Relaxed structures: SrNi2Ge2

Films of SrNi2Ge2 with (101) faces were cut to different thicknesses. Each has the bulk's composition, and bare surfaces. The in-plane lattice was held at the bulk's, and all atoms relaxed.

SrNi2Ge2 (I4/mmm), relaxed in r2SCAN:
{"group": "I4/mmm", "cell": {"a": 4.149, "c": 10.356}, "sites": [["Ge", "4e", 0, 0, 0.3571], ["Ni", "4d", 0, 0.5, 0.25], ["Sr", "2a", 0, 0, 0]]}

SrNi2Ge2 (I4/mmm), relaxed in r2SCAN+rVV10:
{"group": "I4/mmm", "cell": {"a": 4.133, "c": 10.271}, "sites": [["Ge", "4e", 0, 0, 0.3587], ["Ni", "4d", 0, 0.5, 0.25], ["Sr", "2a", 0, 0, 0]]}

The (101) surface of SrNi2Ge2 (I4/mmm), 3.8 Å film, relaxed in r2SCAN:
5
Lattice="4.1496 0 0 -2.0748 5.5779 0 0 0 15.7569" pbc="T T F"
Ge 0 4.612 6.327
Ni 2.075 4.297 7.156
Sr 0 1.563 7.878
Ni 0 4.407 8.601
Ge 2.075 4.091 9.43

The (101) surface of SrNi2Ge2 (I4/mmm), 3.8 Å film, relaxed in r2SCAN+rVV10:
5
Lattice="4.1327 0 0 -2.0664 5.5361 0 0 0 15.7569" pbc="T T F"
Ge 0 4.569 6.322
Ni 2.066 4.25 7.159
Sr 0 1.551 7.878
Ni 0 4.388 8.598
Ge 2.066 4.069 9.434

The (101) surface of SrNi2Ge2 (I4/mmm), 7.6 Å film, relaxed in r2SCAN:
10
Lattice="4.1496 0 0 -2.0748 5.5779 0 0 0 19.5758" pbc="T T F"
Ge 0 4.64 6.55
Ni 2.075 4.113 7.285
Sr 0 1.55 7.517
Ni 0 4.658 8.919
Ge 2.075 3.594 9.486
Ge 2.075 1.094 10.09
Ni 0 0.03 10.657
Sr 0 3.139 12.058
Ni 2.075 0.576 12.29
Ge 0 0.048 13.026

The (101) surface of SrNi2Ge2 (I4/mmm), 7.6 Å film, relaxed in PBEsol:
10
Lattice="4.1259 0 0 -2.063 5.4853 0 0 0 19.5758" pbc="T T F"
Ge 0 4.574 6.521
Ni 2.063 4.034 7.266
Sr 0 1.519 7.561
Ni 0 4.579 8.888
Ge 2.063 3.542 9.476
Ge 2.063 1.069 10.1
Ni 0 0.032 10.688
Sr 0 3.091 12.015
Ni 2.063 0.577 12.309
Ge 0 0.037 13.055

The (101) surface of SrNi2Ge2 (I4/mmm), 7.6 Å film, relaxed in r2SCAN+rVV10:
10
Lattice="4.1327 0 0 -2.0664 5.5361 0 0 0 19.5758" pbc="T T F"
Ge 0 4.618 6.545
Ni 2.066 4.08 7.287
Sr 0 1.541 7.522
Ni 0 4.625 8.915
Ge 2.066 3.565 9.485
Ge 2.066 1.089 10.09
Ni 0 0.029 10.661
Sr 0 3.112 12.054
Ni 2.066 0.574 12.288
Ge 0 0.036 13.031

The (101) surface of SrNi2Ge2 (I4/mmm), 11.5 Å film, relaxed in r2SCAN:
15
Lattice="4.1496 0 0 -2.0748 5.5779 0 0 0 23.3947" pbc="T T F"
Ge 0 4.674 6.475
Ni 2.075 4.188 7.186
Sr 0 1.584 7.608
Ni 0 4.708 8.829
Ge 2.075 3.638 9.373
Ge 2.075 1.001 10.282
Ni 2.075 5.538 10.742
Sr 0 3.126 11.697
Ni 2.075 0.714 12.653
Ge 2.075 5.251 13.113
Ge 2.075 2.614 14.022
Ni 0 1.543 14.566
Sr 0 4.667 15.786
Ni 2.075 2.063 16.208
Ge 0 1.578 16.92

The (101) surface of SrNi2Ge2 (I4/mmm), 11.5 Å film, relaxed in r2SCAN+rVV10:
15
Lattice="4.1327 0 0 -2.0664 5.5361 0 0 0 23.3947" pbc="T T F"
Ge 0 4.644 6.483
Ni 2.066 4.146 7.202
Sr 0 1.568 7.613
Ni 0 4.67 8.838
Ge 2.066 3.596 9.385
Ge 2.066 1.004 10.28
Ni 2.066 5.496 10.748
Sr 0 3.102 11.697
Ni 2.066 0.709 12.646
Ge 2.066 5.201 13.115
Ge 2.066 2.609 14.01
Ni 0 1.535 14.557
Sr 0 4.636 15.782
Ni 2.066 2.059 16.193
Ge 0 1.56 16.911

The (101) surface of SrNi2Ge2 (I4/mmm), 15.3 Å film, relaxed in r2SCAN:
20
Lattice="4.1496 0 0 -2.0748 5.5779 0 0 0 27.2136" pbc="T T F"
Ge 0 4.756 6.437
Ni 2.075 4.243 7.163
Sr 0 1.663 7.48
Ni 0 4.781 8.8
Ge 2.075 3.719 9.356
Ge 2.075 1.155 10.095
Ni 0 0.095 10.644
Sr 0 3.194 11.782
Ni 2.075 0.722 12.355
Ge 2.075 5.529 13.037
Ge 2.075 2.286 14.176
Ni 0 1.514 14.859
Sr 0 4.62 15.432
Ni 2.075 2.142 16.57
Ge 0 1.082 17.118
Ge 2.075 4.095 17.857
Ni 0 3.033 18.413
Sr 2.075 0.574 19.734
Ni 2.075 3.572 20.05
Ge 0 3.058 20.776

The (101) surface of SrNi2Ge2 (I4/mmm), 15.3 Å film, relaxed in PBEsol:
20
Lattice="4.1259 0 0 -2.063 5.4853 0 0 0 27.2136" pbc="T T F"
Ge 0 4.635 6.441
Ni 2.063 4.115 7.178
Sr 0 1.577 7.55
Ni 0 4.645 8.802
Ge 2.063 3.6 9.376
Ge 2.063 1.077 10.137
Ni 0 0.035 10.692
Sr 0 3.108 11.771
Ni 2.063 0.693 12.412
Ge 2.063 5.348 13.068
Ge 2.063 2.337 14.146
Ni 0 1.506 14.802
Sr 0 4.577 15.443
Ni 2.063 2.164 16.521
Ge 0 1.123 17.076
Ge 2.063 4.085 17.838
Ni 0 3.04 18.411
Sr 2.063 0.623 19.663
Ni 2.063 3.57 20.035
Ge 0 3.049 20.772

The (101) surface of SrNi2Ge2 (I4/mmm), 15.3 Å film, relaxed in r2SCAN+rVV10:
20
Lattice="4.1327 0 0 -2.0664 5.5361 0 0 0 27.2136" pbc="T T F"
Ge 0 4.723 6.451
Ni 2.066 4.2 7.183
Sr 0 1.643 7.5
Ni 0 4.734 8.814
Ge 2.066 3.673 9.372
Ge 2.066 1.139 10.111
Ni 0 0.08 10.66
Sr 0 3.163 11.786
Ni 2.066 0.712 12.368
Ge 2.066 5.462 13.047
Ge 2.066 2.294 14.167
Ni 0 1.508 14.845
Sr 0 4.593 15.428
Ni 2.066 2.14 16.554
Ge 0 1.08 17.103
Ge 2.066 4.083 17.842
Ni 0 3.022 18.4
Sr 2.066 0.577 19.714
Ni 2.066 3.556 20.031
Ge 0 3.033 20.763
